Relaxed structures: InGaN2

In InGaN2, one N atom in 14 (next to 1 Ga and 3 In) was replaced by C, O or Se. All runs used one cell of 28 atoms, in which the atoms and the lattice relaxed.

C substituting for N (next to 1 Ga and 3 In) in InGaN2 (R3m), 1 in 14, spin-polarized, relaxed in r2SCAN (VASP):
{"group": "R3", "cell": {"a": 8.886, "c": 16.705}, "sites": [["C", "3a", 0, 0, 0.8843], ["Ga", "3a", 0, 0, 0.0005], ["Ga", "9b", 0.0482, 0.8097, 0.6657], ["Ga", "9b", 0.1431, 0.4278, 0.9988], ["In", "3a", 0, 0, 0.4983], ["In", "9b", 0.0473, 0.808, 0.1666], ["In", "9b", 0.1425, 0.4286, 0.4979], ["N", "3a", 0, 0, 0.3681], ["N", "9b", 0.0477, 0.8076, 0.0369], ["N", "9b", 0.0485, 0.8113, 0.55], ["N", "9b", 0.1416, 0.427, 0.3674], ["N", "9b", 0.1432, 0.4294, 0.8831]]}

C substituting for N (next to 1 Ga and 3 In) in InGaN2 (R3m), 1 in 14, spin-polarized, relaxed in PBEsol (Quantum ESPRESSO):
{"group": "R3", "cell": {"a": 8.851, "c": 16.643}, "sites": [["C", "3a", 0, 0, 0.884], ["Ga", "3a", 0, 0, 0.0003], ["Ga", "9b", 0.048, 0.8098, 0.6659], ["Ga", "9b", 0.1432, 0.4278, 0.9989], ["In", "3a", 0, 0, 0.4981], ["In", "9b", 0.0472, 0.8079, 0.1664], ["In", "9b", 0.1428, 0.4289, 0.498], ["N", "3a", 0, 0, 0.3683], ["N", "9b", 0.0477, 0.8075, 0.037], ["N", "9b", 0.0484, 0.8114, 0.5498], ["N", "9b", 0.1415, 0.4269, 0.3676], ["N", "9b", 0.1432, 0.4296, 0.8829]]}

O substituting for N (next to 1 Ga and 3 In) in InGaN2 (R3m), 1 in 14, relaxed in r2SCAN (VASP):
{"group": "R3", "cell": {"a": 8.898, "c": 16.667}, "sites": [["Ga", "3a", 0, 0, 0.0042], ["Ga", "9b", 0.0486, 0.8098, 0.6656], ["Ga", "9b", 0.1432, 0.4288, 0.999], ["In", "3a", 0, 0, 0.4995], ["In", "9b", 0.0485, 0.8101, 0.1661], ["In", "9b", 0.1395, 0.4246, 0.4976], ["N", "3a", 0, 0, 0.3684], ["N", "9b", 0.0477, 0.8106, 0.0347], ["N", "9b", 0.0491, 0.809, 0.5498], ["N", "9b", 0.1427, 0.4265, 0.8832], ["N", "9b", 0.1442, 0.4294, 0.368], ["O", "3a", 0, 0, 0.8858]]}

O substituting for N (next to 1 Ga and 3 In) in InGaN2 (R3m), 1 in 14, relaxed in PBEsol (Quantum ESPRESSO):
{"group": "R3", "cell": {"a": 8.864, "c": 16.604}, "sites": [["Ga", "3a", 0, 0, 0.9955], ["Ga", "9b", 0.0477, 0.2378, 0.6675], ["Ga", "9b", 0.1432, 0.7152, 0.0009], ["In", "3a", 0, 0, 0.5006], ["In", "9b", 0.0483, 0.2421, 0.1691], ["In", "9b", 0.1434, 0.7152, 0.5007], ["N", "3a", 0, 0, 0.6315], ["N", "9b", 0.0481, 0.2373, 0.2985], ["N", "9b", 0.0496, 0.2402, 0.7836], ["N", "9b", 0.1423, 0.7157, 0.1171], ["N", "9b", 0.1438, 0.7143, 0.6319], ["O", "3a", 0, 0, 0.1146]]}

Se substituting for N (next to 1 Ga and 3 In) in InGaN2 (R3m), 1 in 14, relaxed in r2SCAN (VASP):
{"group": "R3", "cell": {"a": 9.042, "c": 16.949}, "sites": [["Ga", "3a", 0, 0, 0.978], ["Ga", "9b", 0.0491, 0.2373, 0.6692], ["Ga", "9b", 0.1442, 0.7161, 0.0012], ["In", "3a", 0, 0, 0.5008], ["In", "9b", 0.0553, 0.4442, 0.8435], ["In", "9b", 0.1349, 0.7065, 0.4974], ["N", "3a", 0, 0, 0.6319], ["N", "9b", 0.0411, 0.2324, 0.7835], ["N", "9b", 0.0487, 0.2412, 0.3022], ["N", "9b", 0.1392, 0.7137, 0.6275], ["N", "9b", 0.1446, 0.7121, 0.1159], ["Se", "3a", 0, 0, 0.1182]]}

Se substituting for N (next to 1 Ga and 3 In) in InGaN2 (R3m), 1 in 14, relaxed in PBEsol (Quantum ESPRESSO):
{"group": "R3", "cell": {"a": 9.004, "c": 16.886}, "sites": [["Ga", "3a", 0, 0, 0.9774], ["Ga", "9b", 0.0489, 0.2372, 0.6692], ["Ga", "9b", 0.1442, 0.7164, 0.0011], ["In", "3a", 0, 0, 0.501], ["In", "9b", 0.0552, 0.4441, 0.8436], ["In", "9b", 0.1347, 0.7063, 0.4976], ["N", "3a", 0, 0, 0.6318], ["N", "9b", 0.041, 0.2322, 0.7838], ["N", "9b", 0.0489, 0.2413, 0.3021], ["N", "9b", 0.1391, 0.7139, 0.6273], ["N", "9b", 0.1446, 0.712, 0.1161], ["Se", "3a", 0, 0, 0.118]]}
